Relaxed structures: Te8Se

Films of Te8Se with (100) faces were cut to different thicknesses. Each has the bulk's composition, and bare surfaces. Indices refer to the conventional cell of the ordered crystal (C2). On the hexagonal axes of the simpler crystal in which Se and Te aren't told apart, (100) is of the type {10-10}. The in-plane lattice was held at the bulk's, and all atoms relaxed.

The (100) surface of Te8Se (C2), 3.7 Å film, relaxed in PBEsol (VASP):
9
Lattice="17.5916 0 0 0 4.2981 0 0 0 15.1468" pbc="T T F"
Te 4.965 2.731 6.637
Te 16.593 2.717 6.632
Te 10.641 2.788 6.637
Te 2.989 0.842 7.574
Te 14.626 0.842 7.572
Se 8.807 1.185 7.573
Te 1.022 2.717 8.515
Te 12.65 2.731 8.51
Te 6.974 2.788 8.509

The (100) surface of Te8Se (C2), 7.4 Å film, relaxed in PBEsol (VASP):
18
Lattice="17.5916 0 0 0 4.2981 0 0 0 18.8443" pbc="T T F"
Te 5.024 2.703 6.598
Te 10.649 2.72 6.637
Te 16.635 2.693 6.597
Te 3.021 0.889 7.538
Te 14.643 0.884 7.56
Se 8.827 1.135 7.606
Te 1.038 2.745 8.586
Te 6.975 2.82 8.591
Te 12.661 2.752 8.603
Te 4.965 0.603 10.241
Te 16.588 0.596 10.258
Te 10.652 0.671 10.253
Se 8.8 3.284 11.238
Te 2.983 3.033 11.284
Te 14.606 3.039 11.307
Te 0.992 0.544 12.247
Te 6.977 0.571 12.207
Te 12.603 0.554 12.246

The (100) surface of Te8Se (C2), 11.1 Å film, relaxed in PBEsol (VASP):
27
Lattice="17.5916 0 0 0 4.2981 0 0 0 22.5418" pbc="T T F"
Te 5.032 2.691 6.602
Te 10.644 2.689 6.617
Te 16.614 2.659 6.569
Te 3.03 0.888 7.527
Te 14.637 0.874 7.539
Se 8.83 1.111 7.575
Te 1.031 2.738 8.569
Te 12.649 2.73 8.607
Te 6.991 2.8 8.6
Te 5.017 0.618 10.226
Te 16.627 0.607 10.238
Te 10.657 0.668 10.249
Te 3.011 3.069 11.252
Te 14.628 3.069 11.29
Se 8.819 3.293 11.271
Te 1.011 0.607 12.304
Te 12.622 0.618 12.315
Te 6.982 0.668 12.293
Te 4.989 2.73 13.934
Te 10.647 2.8 13.941
Te 16.607 2.738 13.973
Te 3.001 0.874 15.003
Te 14.609 0.888 15.015
Se 8.808 1.111 14.966
Te 6.994 2.689 15.925
Te 12.607 2.691 15.94
Te 1.024 2.659 15.973

The (100) surface of Te8Se (C2), 14.8 Å film, relaxed in PBEsol (VASP):
36
Lattice="17.5916 0 0 0 4.2981 0 0 0 26.2392" pbc="T T F"
Te 16.625 2.646 6.56
Te 5.037 2.668 6.59
Te 10.644 2.676 6.6
Te 3.034 0.874 7.52
Te 14.638 0.875 7.516
Se 8.832 1.099 7.554
Te 1.034 2.72 8.57
Te 12.648 2.723 8.595
Te 6.994 2.785 8.59
Te 5.017 0.611 10.219
Te 16.608 0.593 10.214
Te 10.648 0.651 10.229
Te 3.011 3.075 11.247
Se 8.823 3.281 11.241
Te 14.615 3.075 11.27
Te 1.001 0.612 12.294
Te 12.603 0.612 12.32
Te 6.989 0.66 12.291
Te 5.047 2.761 13.919
Te 10.661 2.809 13.948
Te 16.649 2.762 13.946
Te 3.035 0.926 14.969
Te 14.639 0.926 14.992
Se 8.828 1.132 14.998
Te 1.042 2.742 16.025
Te 7.002 2.8 16.011
Te 12.633 2.76 16.02
Te 5.003 0.574 17.644
Te 10.657 0.636 17.65
Te 16.616 0.571 17.669
Te 3.012 3.024 18.723
Te 14.616 3.023 18.719
Se 8.819 3.248 18.686
Te 7.006 0.527 19.64
Te 12.613 0.519 19.65
Te 1.025 0.497 19.679
